Computed properties of Ti7PtAg4 (C2/m)

Ti7PtAg4 was derived from Pd2Ag (I4/mmm) by replacing Pd by Pt, then rearranging the Pt and Ag atoms into a pattern of space group Cmmm, then replacing 87.5% of the Pt by Ti in an ordered pattern.

VASP relaxed the cell in PBEsol, with PBE PAW potentials (Ti_sv, Ag, Pt), a 450 eV cutoff, Gaussian smearing of 0.1 eV. That geometry also served for r2SCAN (VASP). A copy was also relaxed with the machine-learned potential PET-OMat-S.

Computing times, on virtual CPUs of a shared Intel Xeon server
Method | k-points | One run
PBEsol (VASP) | 6×6×5 | not given
r2SCAN (VASP) | 6×6×5 | not given
PET-OMat-S | n/a | under 1 s on 1 CPU
PBEsol+DMFT (w2dynamics) | 6×6×6 | 11 min on 16 CPUs
One run is the wall time to compute the 12-atom cell from scratch, at fixed geometry with those k-points, plus any analysis of its bands, orbitals and charges, which differs between methods. DMFT's k-points and times are for primitive cells, which can have fewer atoms, and one run covers its bands and all the iterations of its loop.

In a related crystal, the spin moment per atom still moved on a denser k-mesh. The density of states is a broadened average over interpolated bands, and can be 20% or more from the value at the Fermi level itself. Bulk Ti7PtAg4 was computed with parallel spins. At its relaxed geometry under PBEsol, one antiparallel start ends about 25 meV per magnetic atom higher, and no other order was tried.

Monoclinic, C2/m (No. 12), with a = 8.266 Å, b = 8.409 Å, c = 5.946 Å, β = 110.6°
Ti 4e (1/4, 1/4, 0), 2b (0, 1/2, 0), 4i (0.166, 0, 0.692), 4i (0.323, 0, 0.322)
Pt 2a (0, 0, 0)
Ag 8j (0.085, 0.253, 0.339)

At 0 K, PET-OMat-S finds no imaginary vibration at the zone centre.

Property | Method and value
Formation energy (eV/atom) | PBEsol gives −0.078, PET-OMat-S gives −0.065
Spin moment per atom (μB) | PBEsol gives 0.28, r2SCAN gives 0.46
Volume per atom (Å³) | PBEsol gives 16.12, PET-OMat-S gives 16.88
Bulk modulus (GPa) | PET-OMat-S gives 109
Density of states within 0.4 eV of E_F (states/eV per atom) | PBEsol gives 1.22, r2SCAN gives 0.88

It has no band gap in PBEsol, and the states at the Fermi level are mainly Ti d. r2SCAN-L in the program VASP has no result, as it failed a test of convergence. Dynamical mean-field theory (PBEsol+DMFT in w2dynamics; U = 3.7 eV and J = 0.57 eV on Ti d) describes the paramagnet at 600 K. Such results depend on U and J. The paramagnet is a metal whose quasiparticles are damped, so its mass enhancement is rough. It has a mass enhancement of 1.5 and no large unscreened d moment.